Relaxed structures: ZrN

One point defect at a time was put into ZrN: N vacancy; Zr vacancy; C interstitial. The perfect cell has 36 atoms. Its lattice was held, and the atoms relaxed.

A neutral C interstitial in ZrN (P63/mmc), 36-atom cell, relaxed in r2SCAN (VASP):
37
Lattice="0 5.5191 5.4895 -4.7796 2.7595 -5.4895 -4.7796 -2.7595 5.4895" pbc="T T T"
N -5.546 2.76 -2.745
C -4.218 2.76 -2.745
Zr -7.976 0.906 -1.372
Zr -4.76 0.949 -1.41
Zr -1.57 0.911 -1.376
Zr -4.765 6.438 -1.367
Zr -3.041 3.729 -1.297
Zr -6.503 3.731 -1.238
N -3.215 0.039 -0.039
N -6.338 0.051 -0.035
N -7.995 2.72 0.039
N -1.559 2.708 0.035
N -4.779 2.779 -0.016
N -6.358 5.519 0
N -4.779 8.259 0.016
Zr -6.35 1.849 1.376
Zr -3.196 1.854 1.372
Zr -4.765 4.601 1.367
N -6.284 0 2.745
N -3.302 0 2.745
N -4.776 2.765 2.746
N -6.38 5.511 2.724
N -3.158 5.5 2.726
N -7.937 2.779 2.764
N -1.601 2.767 2.766
Zr -4.774 0.913 4.144
Zr -6.351 3.702 4.096
Zr -3.199 3.682 4.098
N -7.959 2.76 5.49
N -4.793 2.76 5.49
Zr -1.723 4.547 6.727
Zr -7.821 4.549 6.787
Zr -4.774 4.606 6.835
Zr -4.76 -0.949 6.9
Zr -6.351 1.817 6.883
Zr -3.199 1.837 6.881
N -4.776 2.754 8.233

A neutral C interstitial in ZrN (P63/mmc), 36-atom cell, relaxed in PBEsol (VASP):
37
Lattice="0 5.4821 5.4409 -4.7476 2.7411 -5.4409 -4.7476 -2.7411 5.4409" pbc="T T T"
N -5.502 2.741 -2.72
C -4.186 2.741 -2.72
Zr -7.92 0.905 -1.36
Zr -4.732 0.946 -1.396
Zr -1.563 0.907 -1.366
Zr -4.735 6.389 -1.356
Zr -3.015 3.705 -1.28
Zr -6.464 3.705 -1.226
N -6.292 0.047 -0.038
N -3.199 0.035 -0.041
N -7.947 2.706 0.041
N -1.544 2.694 0.038
N -4.745 2.765 -0.018
N -6.323 5.482 0
N -4.745 8.199 0.018
Zr -6.311 1.834 1.366
Zr -3.173 1.837 1.36
Zr -4.735 4.575 1.356
N -6.244 0 2.72
N -3.271 0 2.72
N -4.744 2.746 2.721
N -1.593 2.748 2.742
N -7.884 2.759 2.74
N -6.341 5.475 2.699
N -3.136 5.464 2.701
Zr -4.744 0.909 4.106
Zr -6.307 3.675 4.058
Zr -3.178 3.66 4.058
N -7.9 2.741 5.441
N -4.756 2.741 5.441
Zr -7.763 4.518 6.721
Zr -1.716 4.518 6.667
Zr -4.732 -0.946 6.837
Zr -6.307 1.807 6.824
Zr -3.178 1.822 6.824
Zr -4.744 4.573 6.775
N -4.744 2.736 8.161
